Relaxed structures: NdMo6Se8

In NdMo6Se8, every Se atom was replaced by S or Te. Each began in the structure of NdMo6Se8, and the atoms and the lattice relaxed within its symmetry.

NdMo6Se8 (R-3), spin-polarized, relaxed in PBEsol (VASP):
{"group": "R-3", "cell": {"a": 9.348, "c": 11.927}, "sites": [["Mo", "18f", 0.0176, 0.1728, 0.406], ["Nd", "3a", 0, 0, 0], ["Se", "6c", 0, 0, 0.2408], ["Se", "18f", 0.0061, 0.6308, 0.7516]]}

NdMo6S8 (R-3), spin-polarized, relaxed in PBEsol (VASP):
{"group": "R-3", "cell": {"a": 8.99, "c": 11.408}, "sites": [["Mo", "18f", 0.0178, 0.1791, 0.4016], ["Nd", "3a", 0, 0, 0], ["S", "6c", 0, 0, 0.2421], ["S", "18f", 0.0008, 0.6251, 0.7514]]}

NdMo6Te8 (R-3), held on the lattice of NdMo6Se8, spin-polarized, relaxed in PBEsol (VASP):
{"group": "R-3", "cell": {"a": 9.356, "c": 11.932}, "sites": [["Mo", "18f", 0.0177, 0.1733, 0.4058], ["Nd", "3a", 0, 0, 0], ["Te", "6c", 0, 0, 0.233], ["Te", "18f", 0.0181, 0.7077, 0.0897]]}
